Orthorhombic MgCd6O7 from first principles

MgCd6O7 was modelled from MgZn6O7 (Imm2; itself made from ZnO by substitution) by replacing Zn by Cd.

Method
r2SCAN: meta-GGA DFT (our DFT code), gave the structure
HSE06: hybrid DFT (VASP), at the r2SCAN geometry
PBEsol: plane-wave DFT (our DFT code), relaxed for itself

Computing times, on virtual CPUs of a shared AMD EPYC server
Method | k-points | One run
r2SCAN (our DFT code) | 7×7×7 | 4.1 min on 1 CPU
PBEsol (our DFT code) | 7×7×7 | 2.4 min on 1 CPU
TM (VASP) | 7×7×7 | not given
r2SCAN+D4 (our DFT code) | 7×7×7 | 93 s on 2 CPUs
r2SCANh (VASP) | 4×4×4 | not given
HSE06 (VASP) | 4×4×4 | not given
One run is the wall time to compute the 14-atom cell from scratch, at fixed geometry with those k-points, plus any analysis of its bands, orbitals and charges, which differs between methods.

Properties
Property | Method and value
Band gap (eV) | r2SCAN gives 0.36, HSE06 gives 1.30, PBEsol gives 0.00
Formation energy (eV/atom) | r2SCAN gives −1.394, PBEsol gives −1.231
Volume per atom (Å³) | r2SCAN gives 15.57, PBEsol gives 15.43
Bulk modulus (GPa) | PBEsol gives 106
Harmonic-mean electron mass (m_e) | r2SCAN gives 0.104
Harmonic-mean hole mass (m_e) | r2SCAN gives 0.33

In r2SCAN the valence edge is mainly O p; the conduction edge is mainly Cd s and O s.

Stability
At 0 K, r2SCAN finds no imaginary vibration at the zone centre.

Structure
The crystal is orthorhombic (Imm2). Its primitive cell in extended XYZ format, in Å:
14
Lattice="-3.5074 0 0 0 0 -4.9833 1.7537 -12.4715 -2.4916" pbc="T T T"
O -1.754 0 -1.009
O -1.754 -10.886 -6.302
O 0 -8.979 -3.786
O -1.754 -7.17 -6.278
O 0 -5.301 -3.787
O -1.754 -3.492 -1.294
O 0 -1.585 -3.81
Mg 0 0 -0.003
Cd 0 -10.814 -4.978
Cd -1.754 -9.014 -2.465
Cd 0 -7.142 -4.961
Cd -1.754 -5.33 -2.47
Cd 0 -3.457 -4.957
Cd -1.754 -1.658 -2.486

Mg has 4 O at 1.97 to 2.02 Å; Cd has 4 O at 2.18 to 2.22 Å.